Cubic V4Al13Ge4 from first principles

The starting structure is that of Cr4Al13Si4 (F-43m), with Cr replaced by V, and Si replaced by Ge.

Method
VASP relaxed the atoms and the lattice in PBE, with PBE PAW potentials (Al, V_pv, Ge_d), a 520 eV cutoff, Gaussian smearing of 0.1 eV and 4×4×4 k-points along the computed cell's own vectors. The spins are collinear and spin–orbit coupling is left out, so no moment has an orbital part. An atom's moment is the part within a sphere round it, so the atoms' moments needn't add up to the cell's.

Computing times, on virtual CPUs of a shared Intel Xeon server
Method | k-points | Work | Runs | Total CPU time
PBE (VASP) | 4×4×4 | 1 cell of 21 atoms, relaxed | 4 | 81 min
A total includes any relaxation, mostly from another method's geometry, and further runs for band edges, spin states, other properties or references, whose cells and meshes can differ.

The PBE formation energy is against the pure elements, each relaxed by the same method, and has no fitted corrections. In a test on known compounds, such values lay typically 0.05 eV per atom from measured enthalpies, and over 0.18 in one case of ten. It doesn't show whether the crystal is stable against other compounds.

Results
Net spin moment of the 21-atom cell: PBE gives 0.00 μB
Formation energy: PBE gives −0.161 eV/atom
Volume: PBE gives 16.85 Å³ per atom

In PBE the state given has no atom with a moment of 0.1 μB or more, and no gap or one of under 0.1 eV. Its spins started with sizes of 2.5 μB on V. The crystal was first relaxed from a start with parallel spins, and two other patterns of signs were then tried at that geometry. Both ended with much the same moments as the first. An order that wasn't tried may lie lower. The relaxation kept the symmetry of the atoms and their starting spins. Any distortions of under 0.02 Å were then averaged out.

Structure
The crystal is cubic, F-43m (No. 216), with a = 11.228 Å. These and the sites are of the conventional cell, and the computed one has 21 atoms.

Element | Site | Position | Spin moment in PBE (μB)
Al | 4c | 1/4, 1/4, 1/4 | 0.00
Al | 24g | 0.0666, 1/4, 3/4 | 0.00
Al | 24f | 0, 0, 0.3086 | 0.00
V | 16e | 0.0918, 0.0918, 0.9082 | 0.00
Ge | 16e | 0.1267, 0.1267, 0.1267 | 0.00